Relaxed structures: Ti3Co3GeSi2

In Ti3Co3GeSi2, every Co atom was replaced by V, Ir or Pt. Each began in the structure of Ti3Co3GeSi2, and the atoms and the lattice relaxed within its symmetry.

Ti3Ir3GeSi2 (P-6), relaxed in PBEsol (VASP):
{"group": "P-6", "cell": {"a": 6.329, "c": 3.758}, "sites": [["Ge", "1a", 0, 0, 0], ["Ir", "3j", 0.4223, 0.3418, 0], ["Si", "1c", "1/3", "2/3", 0], ["Si", "1f", "2/3", "1/3", 0.5], ["Ti", "3k", 0.0917, 0.3412, 0.5]]}

Ti3Pt3GeSi2 (P-6), relaxed in PBEsol (VASP):
{"group": "P-6", "cell": {"a": 6.43, "c": 3.731}, "sites": [["Ge", "1a", 0, 0, 0], ["Pt", "3j", 0.4157, 0.3445, 0], ["Si", "1c", "1/3", "2/3", 0], ["Si", "1f", "2/3", "1/3", 0.5], ["Ti", "3k", 0.0819, 0.3372, 0.5]]}

Ti3V3GeSi2 (P-6), held on the lattice of Ti3Co3GeSi2, relaxed in PBEsol (VASP):
{"group": "P-6", "cell": {"a": 6.018, "c": 3.668}, "sites": [["Ge", "1a", 0, 0, 0], ["Si", "1c", "1/3", "2/3", 0], ["Si", "1f", "2/3", "1/3", 0.5], ["Ti", "3k", 0.089, 0.3382, 0.5], ["V", "3j", 0.4303, 0.3372, 0]]}
